Crystal record: LaHgSbS (R-3m)

LaHgSbS was built from LaZnSbS (R-3m) by replacing Zn by Hg.

Structure relaxed by r2SCAN in the program VASP. Relaxed separately: PBEsol (VASP) and the machine-learned potential MACE-MPA-0.

Computing times, on virtual CPUs of a shared Intel Xeon server
Method | k-points | One run
r2SCAN (VASP) | 10×10×10 | 7.2 min on 16 CPUs
PBEsol (VASP) | 10×10×10 | 2.7 min on 12 CPUs
HSE06 (VASP) | 6×6×6 | 47 min on 16 CPUs
MACE-MPA-0 | n/a | 2.3 s on 1 CPU
One run is the wall time to compute the 8-atom cell from scratch, at fixed geometry with those k-points, plus any analysis of its bands, orbitals and charges, which differs between methods.

The formation energy's elemental references include the S8 molecule.

{"space_group": "R-3m (No. 166, hexagonal axes)", "abc_angstrom": [4.75, 4.75, 35.842], "angles": [90, 90, 120], "sites": [["S", "6c", 0, 0, 0.1964], ["Hg", "6c", 0, 0, 0.2998], ["Sb", "6c", 0, 0, 0.3881], ["La", "6c", 0, 0, 0.1159]]}

La has 4 S at 2.84 to 2.89 and 3 Sb at 3.51 Å; Hg has 4 Sb at 2.85 to 3.17 Å.

Property | Method and value
Formation energy (eV/atom) | r2SCAN gives −1.249, PBEsol gives −1.090, MACE-MPA-0 gives −1.051
Volume per atom (Å³) | r2SCAN gives 29.18, PBEsol gives 27.90, MACE-MPA-0 gives 28.96
Bulk modulus (GPa) | MACE-MPA-0 gives 51

It has no band gap in r2SCAN.

At 0 K, MACE-MPA-0 finds no imaginary vibration in a supercell of 32 atoms.